Relaxed structures: Pt3SSe5

The amount of Bi in Pt3SSe5 was varied, by putting it in place of one Se atom (site 2 of 3) in cells of 36 and 9 atoms. In each cell the atoms and the lattice relaxed.

Pt3SSe5 (R3), relaxed in r2SCAN+D3(BJ) (VASP):
{"group": "R3", "cell": {"a": 6.404, "c": 15.708}, "sites": [["Pt", "9b", 0.0004, 0.6712, 0.3324], ["S", "3a", 0, 0, 0.2576], ["Se", "3a", 0, 0, 0.5821], ["Se", "3a", 0, 0, 0.9161], ["Se", "9b", 0.0045, 0.3342, 0.749]]}

Pt3SSe5 (R3), relaxed in r2SCAN+rVV10 (VASP):
{"group": "R3", "cell": {"a": 6.406, "c": 15.933}, "sites": [["Pt", "9b", 0.0003, 0.6712, 0.3324], ["S", "3a", 0, 0, 0.2584], ["Se", "3a", 0, 0, 0.583], ["Se", "3a", 0, 0, 0.9169], ["Se", "9b", 0.0045, 0.3342, 0.7481]]}

Bi substituting for Se (site 2 of 3) in Pt3SSe5 (R3), 5% Bi, relaxed in r2SCAN+D3(BJ) (VASP):
{"group": "R3", "cell": {"a": 12.903, "c": 15.473}, "sites": [["Bi", "3a", 0, 0, 0.435], ["Pt", "9b", 0.0023, 0.165, 0.6672], ["Pt", "9b", 0.0041, 0.6706, 0.0011], ["Pt", "9b", 0.1615, 0.4922, 0.0017], ["Pt", "9b", 0.1664, 0.4996, 0.6656], ["S", "3a", 0, 0, 0.7444], ["S", "9b", 0.0036, 0.4992, 0.7419], ["Se", "3a", 0, 0, 0.0837], ["Se", "9b", 0.0006, 0.8348, 0.9156], ["Se", "9b", 0.0022, 0.8384, 0.2551], ["Se", "9b", 0.0028, 0.3437, 0.2451], ["Se", "9b", 0.1651, 0.6692, 0.2513], ["Se", "9b", 0.1664, 0.8322, 0.7507], ["Se", "9b", 0.1673, 0.3361, 0.417]]}

Bi substituting for Se (site 2 of 3) in Pt3SSe5 (R3), 5% Bi, relaxed in PBE+D3(BJ) (VASP):
{"group": "R3", "cell": {"a": 13.003, "c": 14.574}, "sites": [["Bi", "3a", 0, 0, 0.437], ["Pt", "9b", 0, 0.1673, 0.9993], ["Pt", "9b", 0.0001, 0.6618, 0.6684], ["Pt", "9b", 0.0024, 0.165, 0.6686], ["Pt", "9b", 0.1614, 0.4919, 0.9995], ["S", "3a", 0, 0, 0.7502], ["S", "9b", 0.0025, 0.4977, 0.7457], ["Se", "3a", 0, 0, 0.0885], ["Se", "9b", 0.0002, 0.8351, 0.9109], ["Se", "9b", 0.0024, 0.8376, 0.249], ["Se", "9b", 0.0032, 0.344, 0.2406], ["Se", "9b", 0.1642, 0.6691, 0.2487], ["Se", "9b", 0.1665, 0.8319, 0.756], ["Se", "9b", 0.1666, 0.3347, 0.4215]]}

Bi substituting for Se (site 2 of 3) in Pt3SSe5 (R3), 20% Bi, relaxed in r2SCAN+D3(BJ) (VASP):
9
Lattice="0 -3.7889 5.0668 3.2813 1.8944 5.0668 -3.2813 1.8944 5.0668" pbc="T T T"
S 0 0 3.938
Pt 1.026 -1.844 5.079
Pt -2.11 0.033 5.079
Pt 1.084 1.811 5.079
Se -1.218 -1.931 6.351
Se 2.281 -0.089 6.351
Se -1.063 2.02 6.351
Bi 0 0 8.618
Se 0 0 13.956

Bi substituting for Se (site 2 of 3) in Pt3SSe5 (R3), 20% Bi, relaxed in PBE+D3(BJ) (VASP):
9
Lattice="0 -3.8081 4.8959 3.298 1.9041 4.8959 -3.298 1.9041 4.8959" pbc="T T T"
S 0 0 3.765
Pt 1.027 -1.847 4.911
Pt -2.113 0.034 4.911
Pt 1.086 1.813 4.911
Se -1.228 -1.956 6.176
Se 2.308 -0.086 6.176
Se -1.08 2.041 6.176
Bi 0 0 8.287
Se 0 0 13.44

Bi substituting for Se (site 2 of 3) in Pt3SSe5 (R3), 20% Bi, relaxed in r2SCAN+rVV10 (VASP):
9
Lattice="0 -3.7945 5.0883 3.2861 1.8972 5.0883 -3.2861 1.8972 5.0883" pbc="T T T"
S 0 0 3.957
Pt 1.029 -1.847 5.1
Pt -2.114 0.033 5.1
Pt 1.085 1.814 5.1
Se -1.22 -1.933 6.375
Se 2.284 -0.089 6.375
Se -1.065 2.023 6.375
Bi 0 0 8.659
Se 0 0 14.018
